MgMn2SiO6 (R3)

This crystal was built from MgMn2SnO6 (R3) by replacing Sn by Si.

Method
We optimised the atoms and lattice with plane-wave r2SCAN in VASP, keeping the symmetry. For comparison we relaxed it with PBEsol (VASP) and the machine-learned potential MACE-MPA-0.

Computing times, on virtual CPUs of a shared Intel Xeon server
Method | k-points | One run
r2SCAN (VASP) | 8×8×8 | 3.4 min on 12 CPUs
PBEsol (VASP) | 8×8×8 | 3.5 min on 4 CPUs
MACE-MPA-0 | n/a | under 1 s on 1 CPU
One run is the wall time to compute the 10-atom cell from scratch, at fixed geometry with those k-points, plus any analysis of its bands, orbitals and charges, which differs between methods.

The formation energy's elemental references include antiferromagnetic fcc Mn. Bulk MgMn2SiO6 was computed with parallel spins. At its relaxed geometry under PBEsol, one antiparallel start ends about 125 meV per magnetic atom lower, so the moment, gap and stability given are not the ground state's.

Structure
The crystal is trigonal, R3 (No. 146, hexagonal axes), with a = 4.893 Å, c = 13.758 Å. Its sites are O 9b (0.0523, 0.3368, 0.1164), 9b (0.3201, 0.3656, 0.2660); Mg 3a (0, 0, 0.9996); Mn 3a (0, 0, 0.2013), 3a (0, 0, 0.7224); Si 3a (0, 0, 0.5183). Mg has 6 O at 2.00 to 2.22 Å; Mn has 6 O at 1.91 to 2.22 Å; Si has 6 O at 1.78 to 1.82 Å.

Properties
Property | r2SCAN | PBEsol | MACE-MPA-0
Band gap (eV) | 0.71 | 0.15 | n/a
Formation energy (eV/atom) | −2.529 | −2.243 | n/a
Spin moment per atom (μB) | 0.80 | 0.80 | n/a
Volume per atom (Å³) | 9.51 | 9.47 | 10.00
Bulk modulus (GPa) | n/a | n/a | 161
Harmonic-mean electron mass (m_e) | 1.931 | n/a | n/a

In r2SCAN the valence edge is mainly Mn d and O p; the conduction edge is mainly Mn d and O p. PBEsol+DMFT in the program w2dynamics has no result, as it moved more charge than its fixed density allows.

Stability
At 0 K, MACE-MPA-0 finds no imaginary vibration in a supercell of 80 atoms.